Hexagonal FeTaP2I2 from first principles

This crystal was built from FeTaP2Br2 (P-6m2; itself made from WSe2 by substitution) by replacing Br by I.

Structure relaxed by PBE+D3(BJ) in the program GPAW. Also run on that structure: LDA (Quantum ESPRESSO).

Computing times, on virtual CPUs of a shared server
Method | k-points | One run
PBE+D3(BJ) (GPAW) | 13×13×3 | 81 s on 8 CPUs
LDA (Quantum ESPRESSO) | 13×13×3 | not given
One run is the wall time to compute the 6-atom cell from scratch, at fixed geometry with those k-points, plus any analysis of its bands, orbitals and charges, which differs between methods.

The density of states is a broadened average over interpolated bands, and can be 20% or more from the value at the Fermi level itself. The formation energy's elemental references include the I2 molecule and orthorhombic P. The spins were started parallel, and another order may lie lower.

Property | Method and value
Formation energy (eV/atom) | PBE+D3(BJ) gives −0.131
Spin moment per atom (μB) | PBE+D3(BJ) gives 0.24, LDA gives 0.17
Volume per atom (Å³) | PBE+D3(BJ) gives 20.65
Density of states at E_F (states/eV per atom) | PBE+D3(BJ) gives 0.61, LDA gives 0.65

It has no band gap in PBE+D3(BJ), and the states at the Fermi level are mainly Fe d and Ta d. Local-orbital PBE in the program CP2K has no result, as it didn't converge within the allowed steps.

The crystal is hexagonal (P-6m2). Its primitive cell in POSCAR format:
FeTaP2I2
1.0
3.4469 0 0
-1.7235 2.9851 0
0 0 12.0427
P Fe I Ta
2 1 2 1
Direct
0.3333 0.6667 0.5947
0.3333 0.6667 0.4053
0.6667 0.3333 0.5
0.6667 0.3333 0.1671
0.6667 0.3333 0.8329
0.3333 0.6667 0